CsHg2TlTe2Se2 (C2)

CsHg2TlTe2Se2 was built from CsHg2InTe4 (I222) by replacing In by Tl, then replacing 50% of the Te by Se in an ordered pattern.

How was it computed?
r2SCAN: meta-GGA DFT (VASP), gave the structure
HSE06: hybrid DFT (VASP), at the r2SCAN geometry

Computing times, on virtual CPUs of a shared Intel Xeon server
Method | k-points | One run
r2SCAN (VASP) | 4×4×4 | 6.1 min on 1 CPU
mTASK (VASP) | 4×4×4 | 4.8 min on 1 CPU
LAK (VASP) | 4×4×4 | 2.9 min on 4 CPUs
CAM-B3LYP (VASP) | 2×2×2 | 1.7 min on 4 CPUs
HSE06 (VASP) | 2×2×2 | 91 s on 4 CPUs
One run is the wall time to compute the 8-atom cell from scratch, at fixed geometry with those k-points, plus any analysis of its bands, orbitals and charges, which differs between methods.

Spin-orbit coupling is left out of the properties listed below, though the crystal holds Hg, Te and Tl. Optical values are for the mean permittivity over polarisations, from direct transitions, broadened by 0.1 eV or more, and lack excitons, local fields and phonons. They have a k-mesh of their own (6×6×6), which can leave them a few per cent off. For HSE06 they come from the transitions of r2SCAN, all moved by the difference between the direct gaps, which can jump by a few tenths of an eV where that gap changes its k-point or its bands. The onset of absorption is not the band gap. In tests on known crystals, it was typically 23% too low in PBEsol and 8% too low in r2SCAN, but 9% too high with the hybrid HSE06.

What does the calculation predict?
Property | Method and value
Band gap (eV) | r2SCAN gives 1.51, HSE06 gives 1.98
Formation energy (eV/atom) | r2SCAN gives −0.485
Volume per atom (Å³) | r2SCAN gives 39.24
Onset of strong absorption (10 per μm), in eV | r2SCAN gives 1.92, HSE06 gives 2.37

In r2SCAN the gap is nearly direct; the valence edge is mainly Te p and Se p. CAM-B3LYP typically makes a semiconductor's gap 2.5 eV too wide. The hybrid CAM-B3LYP in the program VASP disagrees on the band gap, giving 4.41 eV. PBEsol+D3(BJ) in the program GPAW disagrees on the volume per atom, giving 33.27 Å³.

What is known of its stability?
At 0 K, PBEsol in the program VASP finds no imaginary vibration at the zone centre. Its r2SCAN energy of mixing from CsHg2TlTe4 and CsHg2TlSe4 in the I222 structure is +8 meV/atom.

Where are the atoms?
{"space_group": "C2 (No. 5)", "abc_angstrom": [11.365, 9.674, 7.202], "angles": [90, 127.54, 90], "sites": [["Tl", "2a", 0, 0.5096, 0], ["Se", "4c", 0.3325, 0.1679, 0.0645], ["Te", "4c", 0.1885, 0.3321, 0.3992], ["Cs", "2a", 0, 0.9967, 0], ["Hg", "2b", 0, 0.3262, 0.5], ["Hg", "2b", 0, 0.6676, 0.5]]}